Crystal record: GdNi2Ga10 (Cmcm)

The starting structure is that of SmRu2Al10 (Cmcm), with Sm replaced by Gd, Al replaced by Ga, and Ru replaced by Ni.

Method
VASP relaxed the atoms and the lattice in PBE+U, with PBE PAW potentials (Ni_pv, Ga_d, Gd), a 520 eV cutoff, Gaussian smearing of 0.1 eV, U = 6 eV on Gd f and 4×4×3 k-points along the computed cell's own vectors. The spins are collinear and spin–orbit coupling is left out, so no moment has an orbital part. An atom's moment is the part within a sphere round it, so the atoms' moments needn't add up to the cell's. In a test, a search of spin orders like the one below ended with antiparallel spins for three in four known antiferromagnets, and with parallel ones for seven in eight ferromagnets.

Computing times, on virtual CPUs of a shared Intel Xeon server
Method | k-points | Work | Runs | Total CPU time
PBE+U (VASP) | 4×4×3 | 1 cell of 26 atoms, relaxed | 7 | 33 h
A total includes any relaxation, mostly from another method's geometry, and further runs for band edges, spin states, other properties or references, whose cells and meshes can differ.

The PBE+U formation energy is against the pure elements, each relaxed by the same method, and has no fitted corrections. In a test on known compounds, such values lay typically 0.05 eV per atom from measured enthalpies, and over 0.18 in one case of ten. It doesn't show whether the crystal is stable against other compounds.

Structure
The crystal is orthorhombic (Cmcm). Its 26-atom cell in fractional coordinates:
a, b, c = 6.744, 6.744, 9.646 Å; α, β, γ = 90°, 90°, 96.59°
Ni 0 0.5 0.5
Ni 0 0.5 0
Ni 0.5 0 0
Ni 0.5 0 0.5
Ga 0.625 0.375 0.5418
Ga 0.375 0.625 0.4582
Ga 0.375 0.625 0.0418
Ga 0.625 0.375 0.9582
Ga 0.2135 0.2135 0.5
Ga 0.7865 0.7865 0.5
Ga 0.7865 0.7865 0
Ga 0.2135 0.2135 0
Ga 0.8488 0.1512 0.1029
Ga 0.1512 0.8488 0.8971
Ga 0.1512 0.8488 0.6029
Ga 0.8488 0.1512 0.3971
Ga 0.8469 0.5769 0.75
Ga 0.1531 0.4231 0.25
Ga 0.4231 0.1531 0.75
Ga 0.5769 0.8469 0.25
Ga 0.2252 0.4786 0.75
Ga 0.7748 0.5214 0.25
Ga 0.5214 0.7748 0.75
Ga 0.4786 0.2252 0.25
Gd 0.8735 0.1265 0.75
Gd 0.1265 0.8735 0.25

Spin moments in μB, in the same order of atoms:
PBE+U: −0.02 −0.02 −0.02 −0.02 −0.01 −0.01 −0.01 −0.01 0.00 0.00 0.00 0.00 −0.01 −0.01 −0.01 −0.01 −0.01 −0.01 −0.01 −0.01 −0.01 −0.01 −0.01 −0.01 6.93 6.93

Results
Net spin moment of the 26-atom cell: PBE+U gives 14.26 μB
Formation energy: PBE+U gives −0.240 eV/atom
Volume: PBE+U gives 16.76 Å³ per atom

In PBE+U the state given has parallel spins, and no gap or one of under 0.1 eV. Its spins started with sizes of 1.5 μB on Ni and 7 μB on Gd. The crystal was first relaxed from a start with the spin of Gd opposed to those of the 3d metals, and two other patterns of signs were then tried at that geometry. The first state is the one given. The nearest other had antiparallel spins that cancel, and lay 1 meV per atom of Gd above it. So small a difference leaves the true order open. The relaxation kept the symmetry of the atoms and their starting spins. Any distortions of under 0.02 Å were then averaged out.